Relaxed structures: H2MnP2O7

In H2MnP2O7, one Mn atom in 4 was replaced by Cr or Au. All runs used one cell of 48 atoms, in which the atoms and the lattice relaxed.

H2MnP2O7 (C2/c), spin-polarized, relaxed in r2SCAN:
{"group": "C2/c", "cell": {"a": 7.1, "b": 7.878, "c": 9.394, "beta": 100.99}, "sites": [["H", "8f", 0.2012, 0.2955, 0.6414], ["Mn", "4a", 0, 0, 0], ["O", "4e", 0, 0.469, 0.25], ["O", "8f", 0.0935, 0.2231, 0.1033], ["O", "8f", 0.1802, 0.1751, 0.6726], ["O", "8f", 0.244, 0.015, 0.3897], ["P", "8f", 0.1688, 0.3765, 0.1869]]}

H2MnP2O7 (C2/c), spin-polarized, relaxed in PBEsol:
{"group": "C2/c", "cell": {"a": 7.127, "b": 7.79, "c": 9.411, "beta": 100.86}, "sites": [["H", "8f", 0.2048, 0.3042, 0.6405], ["Mn", "4a", 0, 0, 0], ["O", "4e", 0, 0.4702, 0.25], ["O", "8f", 0.0959, 0.2204, 0.1028], ["O", "8f", 0.1807, 0.1775, 0.6709], ["O", "8f", 0.2429, 0.0174, 0.3885], ["P", "8f", 0.1703, 0.3754, 0.1888]]}

H2MnP2O7 (C2/c), spin-polarized, relaxed in HSE06:
{"group": "C2/c", "cell": {"a": 7.142, "b": 7.912, "c": 9.483, "beta": 100.37}, "sites": [["H", "8f", 0.2034, 0.2986, 0.6435], ["Mn", "4a", 0, 0, 0], ["O", "4e", 0, 0.4627, 0.25], ["O", "8f", 0.0965, 0.2203, 0.1049], ["O", "8f", 0.1836, 0.1788, 0.673], ["O", "8f", 0.2427, 0.0103, 0.3869], ["P", "8f", 0.1693, 0.3724, 0.188]]}

H2MnP2O7 (C2/c), spin-polarized, relaxed in HISS:
{"group": "C2/c", "cell": {"a": 7.107, "b": 7.894, "c": 9.455, "beta": 100.47}, "sites": [["H", "8f", 0.202, 0.297, 0.6424], ["Mn", "4a", 0, 0, 0], ["O", "4e", 0, 0.4614, 0.25], ["O", "8f", 0.0973, 0.2202, 0.1063], ["O", "8f", 0.1832, 0.1781, 0.6726], ["O", "8f", 0.2431, 0.0096, 0.387], ["P", "8f", 0.1696, 0.3727, 0.1884]]}

Cr substituting for Mn in H2MnP2O7 (C2/c), 1 in 4, spin-polarized, relaxed in r2SCAN:
{"group": "P-1", "cell": {"a": 7.09, "b": 7.902, "c": 10.18, "alpha": 112.0, "beta": 100.63, "gamma": 90.78}, "sites": [["Cr", "1h", 0.5, 0.5, 0.5], ["H", "2i", 0.1253, 0.0263, 0.1435], ["H", "2i", 0.1353, 0.6348, 0.3627], ["H", "2i", 0.3604, 0.8805, 0.6508], ["H", "2i", 0.3794, 0.4817, 0.8593], ["Mn", "1b", 0, 0, 0.5], ["Mn", "2i", 0.2513, 0.2511, 0.0005], ["O", "2i", 0.0451, 0.1695, 0.3963], ["O", "2i", 0.0493, 0.8168, 0.1113], ["O", "2i", 0.0963, 0.7359, 0.3291], ["O", "2i", 0.1153, 0.6573, 0.7519], ["O", "2i", 0.1638, 0.1611, 0.1753], ["O", "2i", 0.2033, 0.5211, 0.1059], ["O", "2i", 0.2134, 0.4565, 0.392], ["O", "2i", 0.2814, 0.9754, 0.9058], ["O", "2i", 0.2938, 0.05, 0.6129], ["O", "2i", 0.3444, 0.3449, 0.8284], ["O", "2i", 0.3782, 0.8365, 0.2493], ["O", "2i", 0.3974, 0.7766, 0.682], ["O", "2i", 0.4445, 0.6832, 0.8933], ["O", "2i", 0.455, 0.3374, 0.6042], ["P", "2i", 0.0832, 0.281, 0.3133], ["P", "2i", 0.1738, 0.7153, 0.1875], ["P", "2i", 0.3174, 0.7852, 0.8182], ["P", "2i", 0.4219, 0.2261, 0.6887]]}

Cr substituting for Mn in H2MnP2O7 (C2/c), 1 in 4, spin-polarized, relaxed in PBEsol:
{"group": "P-1", "cell": {"a": 7.115, "b": 7.822, "c": 10.199, "alpha": 111.62, "beta": 101.0, "gamma": 90.94}, "sites": [["Cr", "1h", 0.5, 0.5, 0.5], ["H", "2i", 0.122, 0.0166, 0.1432], ["H", "2i", 0.1417, 0.6267, 0.3626], ["H", "2i", 0.3554, 0.8885, 0.6504], ["H", "2i", 0.3818, 0.4916, 0.8608], ["Mn", "1b", 0, 0, 0.5], ["Mn", "2i", 0.2512, 0.2512, 0.0007], ["O", "2i", 0.0492, 0.1669, 0.397], ["O", "2i", 0.0497, 0.8198, 0.1124], ["O", "2i", 0.0994, 0.7332, 0.33], ["O", "2i", 0.113, 0.6566, 0.7522], ["O", "2i", 0.1638, 0.157, 0.174], ["O", "2i", 0.2009, 0.5179, 0.1046], ["O", "2i", 0.2171, 0.4575, 0.3907], ["O", "2i", 0.2828, 0.9785, 0.9065], ["O", "2i", 0.2912, 0.0496, 0.6145], ["O", "2i", 0.3447, 0.3483, 0.8305], ["O", "2i", 0.3798, 0.8367, 0.2486], ["O", "2i", 0.3942, 0.7789, 0.6809], ["O", "2i", 0.4438, 0.6813, 0.8925], ["O", "2i", 0.4512, 0.3415, 0.605], ["P", "2i", 0.0859, 0.2782, 0.3115], ["P", "2i", 0.1743, 0.7145, 0.1886], ["P", "2i", 0.3162, 0.7862, 0.8167], ["P", "2i", 0.4198, 0.2294, 0.6913]]}

Cr substituting for Mn in H2MnP2O7 (C2/c), 1 in 4, spin-polarized, relaxed in HSE06:
{"group": "P-1", "cell": {"a": 7.131, "b": 7.929, "c": 10.325, "alpha": 111.71, "beta": 101.15, "gamma": 90.85}, "sites": [["Cr", "1h", 0.5, 0.5, 0.5], ["H", "2i", 0.1239, 0.0237, 0.1456], ["H", "2i", 0.137, 0.6289, 0.3593], ["H", "2i", 0.3593, 0.8851, 0.6533], ["H", "2i", 0.3801, 0.483, 0.8568], ["Mn", "1b", 0, 0, 0.5], ["Mn", "2i", 0.251, 0.2511, 0.0009], ["O", "2i", 0.0478, 0.1643, 0.3938], ["O", "2i", 0.0498, 0.8133, 0.1138], ["O", "2i", 0.0995, 0.7305, 0.3276], ["O", "2i", 0.115, 0.6639, 0.7519], ["O", "2i", 0.1607, 0.1573, 0.1755], ["O", "2i", 0.2018, 0.519, 0.1072], ["O", "2i", 0.2139, 0.4496, 0.3889], ["O", "2i", 0.2836, 0.9778, 0.9037], ["O", "2i", 0.2938, 0.056, 0.6153], ["O", "2i", 0.3472, 0.3477, 0.8275], ["O", "2i", 0.3783, 0.8305, 0.2493], ["O", "2i", 0.3947, 0.7811, 0.6831], ["O", "2i", 0.4439, 0.6866, 0.8907], ["O", "2i", 0.4533, 0.3423, 0.6068], ["P", "2i", 0.0835, 0.2756, 0.3118], ["P", "2i", 0.1742, 0.7115, 0.1883], ["P", "2i", 0.3172, 0.789, 0.8173], ["P", "2i", 0.4219, 0.2308, 0.6898]]}

Cr substituting for Mn in H2MnP2O7 (C2/c), 1 in 4, spin-polarized, relaxed in HISS:
{"group": "P-1", "cell": {"a": 7.097, "b": 7.918, "c": 10.269, "alpha": 111.83, "beta": 100.93, "gamma": 90.8}, "sites": [["Cr", "1h", 0.5, 0.5, 0.5], ["H", "2i", 0.1243, 0.0246, 0.1443], ["H", "2i", 0.1356, 0.6312, 0.3606], ["H", "2i", 0.3606, 0.8823, 0.6517], ["H", "2i", 0.3795, 0.4816, 0.8579], ["Mn", "1b", 0, 0, 0.5], ["Mn", "2i", 0.251, 0.2511, 0.0009], ["O", "2i", 0.0475, 0.165, 0.3933], ["O", "2i", 0.0497, 0.813, 0.1141], ["O", "2i", 0.0992, 0.7317, 0.3283], ["O", "2i", 0.1157, 0.6651, 0.7519], ["O", "2i", 0.1601, 0.1576, 0.1749], ["O", "2i", 0.2013, 0.5199, 0.1079], ["O", "2i", 0.2131, 0.4491, 0.3886], ["O", "2i", 0.2844, 0.9768, 0.9026], ["O", "2i", 0.2945, 0.0561, 0.6155], ["O", "2i", 0.3472, 0.3471, 0.828], ["O", "2i", 0.3779, 0.8292, 0.2493], ["O", "2i", 0.3951, 0.7794, 0.682], ["O", "2i", 0.4442, 0.6867, 0.8903], ["O", "2i", 0.4531, 0.3414, 0.6072], ["P", "2i", 0.0831, 0.2761, 0.3116], ["P", "2i", 0.1738, 0.7122, 0.1887], ["P", "2i", 0.3179, 0.7881, 0.8168], ["P", "2i", 0.422, 0.2301, 0.6899]]}

Au substituting for Mn in H2MnP2O7 (C2/c), 1 in 4, spin-polarized, relaxed in r2SCAN:
{"group": "P-1", "cell": {"a": 7.147, "b": 7.846, "c": 10.31, "alpha": 111.53, "beta": 98.65, "gamma": 92.59}, "sites": [["Au", "1b", 0, 0, 0.5], ["H", "2i", 0.1093, 0.2387, 0.3137], ["H", "2i", 0.1113, 0.6135, 0.1225], ["H", "2i", 0.3893, 0.893, 0.8536], ["H", "2i", 0.4022, 0.2201, 0.6327], ["Mn", "1h", 0.5, 0.5, 0.5], ["Mn", "2i", 0.2715, 0.2519, 0.9953], ["O", "2i", 0.0152, 0.789, 0.0844], ["O", "2i", 0.0437, 0.1081, 0.2643], ["O", "2i", 0.0569, 0.7413, 0.3804], ["O", "2i", 0.132, 0.5734, 0.7559], ["O", "2i", 0.1555, 0.52, 0.1607], ["O", "2i", 0.1938, 0.4422, 0.3754], ["O", "2i", 0.2233, 0.0467, 0.0598], ["O", "2i", 0.3198, 0.9153, 0.2435], ["O", "2i", 0.3199, 0.3915, 0.8787], ["O", "2i", 0.3742, 0.998, 0.8218], ["O", "2i", 0.38, 0.0786, 0.6067], ["O", "2i", 0.4108, 0.4164, 0.6607], ["O", "2i", 0.4578, 0.7006, 0.888], ["O", "2i", 0.4828, 0.7756, 0.6087], ["P", "2i", 0.0741, 0.5447, 0.3021], ["P", "2i", 0.143, 0.9689, 0.1553], ["P", "2i", 0.3394, 0.5165, 0.7988], ["P", "2i", 0.4754, 0.9733, 0.6908]]}

Au substituting for Mn in H2MnP2O7 (C2/c), 1 in 4, spin-polarized, relaxed in PBEsol:
{"group": "P-1", "cell": {"a": 7.205, "b": 7.791, "c": 10.328, "alpha": 111.23, "beta": 99.28, "gamma": 92.99}, "sites": [["Au", "1b", 0, 0, 0.5], ["H", "2i", 0.0988, 0.6235, 0.1231], ["H", "2i", 0.1142, 0.251, 0.3142], ["H", "2i", 0.3989, 0.881, 0.8529], ["H", "2i", 0.4039, 0.224, 0.6332], ["Mn", "1h", 0.5, 0.5, 0.5], ["Mn", "2i", 0.2733, 0.2428, 0.9889], ["O", "2i", 0.0102, 0.7889, 0.0866], ["O", "2i", 0.0454, 0.114, 0.2632], ["O", "2i", 0.0636, 0.7474, 0.3864], ["O", "2i", 0.1358, 0.5687, 0.7516], ["O", "2i", 0.1463, 0.5259, 0.1605], ["O", "2i", 0.1927, 0.4419, 0.3743], ["O", "2i", 0.2206, 0.044, 0.056], ["O", "2i", 0.3174, 0.9165, 0.244], ["O", "2i", 0.3249, 0.3888, 0.8794], ["O", "2i", 0.3791, 0.9909, 0.8217], ["O", "2i", 0.3801, 0.0767, 0.6067], ["O", "2i", 0.4148, 0.4129, 0.6605], ["O", "2i", 0.4605, 0.7023, 0.8867], ["O", "2i", 0.4838, 0.7701, 0.6077], ["P", "2i", 0.0731, 0.5493, 0.3026], ["P", "2i", 0.1409, 0.9721, 0.156], ["P", "2i", 0.342, 0.5139, 0.7976], ["P", "2i", 0.4764, 0.9701, 0.6905]]}

Au substituting for Mn in H2MnP2O7 (C2/c), 1 in 4, spin-polarized, relaxed in HSE06:
{"group": "P-1", "cell": {"a": 7.21, "b": 7.883, "c": 10.49, "alpha": 111.25, "beta": 99.07, "gamma": 93.43}, "sites": [["Au", "1b", 0, 0, 0.5], ["H", "2i", 0.1031, 0.6179, 0.1257], ["H", "2i", 0.1095, 0.2449, 0.3084], ["H", "2i", 0.3942, 0.888, 0.8515], ["H", "2i", 0.4064, 0.2187, 0.639], ["Mn", "1h", 0.5, 0.5, 0.5], ["Mn", "2i", 0.273, 0.2468, 0.9919], ["O", "2i", 0.0095, 0.7956, 0.084], ["O", "2i", 0.0461, 0.1131, 0.259], ["O", "2i", 0.0564, 0.7452, 0.3808], ["O", "2i", 0.1386, 0.5659, 0.7547], ["O", "2i", 0.1457, 0.5262, 0.1634], ["O", "2i", 0.1865, 0.4465, 0.3728], ["O", "2i", 0.2227, 0.0475, 0.0581], ["O", "2i", 0.3149, 0.92, 0.2402], ["O", "2i", 0.319, 0.3911, 0.882], ["O", "2i", 0.38, 0.9925, 0.821], ["O", "2i", 0.3867, 0.0769, 0.6124], ["O", "2i", 0.4134, 0.4105, 0.6668], ["O", "2i", 0.4626, 0.6948, 0.8878], ["O", "2i", 0.4855, 0.7749, 0.6119], ["P", "2i", 0.0688, 0.5499, 0.3023], ["P", "2i", 0.1413, 0.9738, 0.1537], ["P", "2i", 0.3424, 0.5106, 0.7999], ["P", "2i", 0.4797, 0.9703, 0.6931]]}

Au substituting for Mn in H2MnP2O7 (C2/c), 1 in 4, spin-polarized, relaxed in HISS:
{"group": "P-1", "cell": {"a": 7.156, "b": 7.862, "c": 10.423, "alpha": 111.43, "beta": 98.75, "gamma": 93.13}, "sites": [["Au", "1b", 0, 0, 0.5], ["H", "2i", 0.1078, 0.2427, 0.3109], ["H", "2i", 0.1079, 0.6153, 0.1236], ["H", "2i", 0.392, 0.8917, 0.8533], ["H", "2i", 0.405, 0.2188, 0.638], ["Mn", "1h", 0.5, 0.5, 0.5], ["Mn", "2i", 0.2726, 0.2493, 0.9938], ["O", "2i", 0.0105, 0.7958, 0.0844], ["O", "2i", 0.0458, 0.1121, 0.2616], ["O", "2i", 0.0523, 0.7429, 0.3773], ["O", "2i", 0.1364, 0.5675, 0.7576], ["O", "2i", 0.1493, 0.5241, 0.1619], ["O", "2i", 0.1874, 0.4472, 0.3727], ["O", "2i", 0.2214, 0.0495, 0.0602], ["O", "2i", 0.3159, 0.92, 0.24], ["O", "2i", 0.3192, 0.3935, 0.8829], ["O", "2i", 0.3791, 0.9954, 0.8223], ["O", "2i", 0.3861, 0.0787, 0.613], ["O", "2i", 0.4119, 0.4132, 0.6668], ["O", "2i", 0.4615, 0.6959, 0.8886], ["O", "2i", 0.4849, 0.777, 0.6125], ["P", "2i", 0.0695, 0.5482, 0.3006], ["P", "2i", 0.1411, 0.9731, 0.1546], ["P", "2i", 0.3416, 0.5129, 0.801], ["P", "2i", 0.4789, 0.9721, 0.6937]]}
